Computed properties of Ta2Zr3Al (R32)

This crystal was built from Hf2Zr3Al (R32; itself made from HfZr by substitution) by replacing Hf by Ta.

Method
Structure relaxed by PBEsol in the program VASP. Also run on that structure: LAK (VASP). Relaxed separately: the machine-learned potential PET-OMat-S.

Computing times, on virtual CPUs of a shared server
Method | k-points | One run
PBEsol (VASP) | 8×8×8 | 2 min on 1 CPU
LAK (VASP) | 8×8×8 | 7.5 min on 2 CPUs
PET-OMat-S | n/a | under 1 s on 1 CPU
One run is the wall time to compute the 6-atom cell from scratch, at fixed geometry with those k-points, plus any analysis of its bands, orbitals and charges, which differs between methods.

A machine-learned potential finds that this structure, once disturbed, distorts and gains at least 11 meV per atom. The density of states is a broadened average over interpolated bands, and can be 20% or more from the value at the Fermi level itself.

Properties
Method | Formation energy (eV/atom) | Volume per atom (Å³) | Density of states at E_F (states/eV per atom)
PBEsol | 0.042 | 19.46 | 1.07
PET-OMat-S | 0.063 | 20.23 | n/a
LAK | n/a | n/a | 0.95

It has no band gap in PBEsol, and the states at the Fermi level are mainly Zr d and Ta d.

Stability
At 0 K, PET-OMat-S finds it unstable against strain. In PBEsol it is unstable against its elements.

Structure
The crystal is trigonal (R32). Its primitive cell in JSON:
{"lattice_angstrom": [[2.5994, 1.5008, 4.9893], [-2.5994, 1.5008, 4.9893], [0.0, -3.0015, 4.9893]], "species": ["Al", "Zr", "Zr", "Zr", "Ta", "Ta"], "fractional": [[0.0, 0.0, 0.0], [0.8371, 0.1629, 0.5], [0.1629, 0.5, 0.8371], [0.5, 0.8371, 0.1629], [0.3345, 0.3345, 0.3345], [0.6655, 0.6655, 0.6655]]}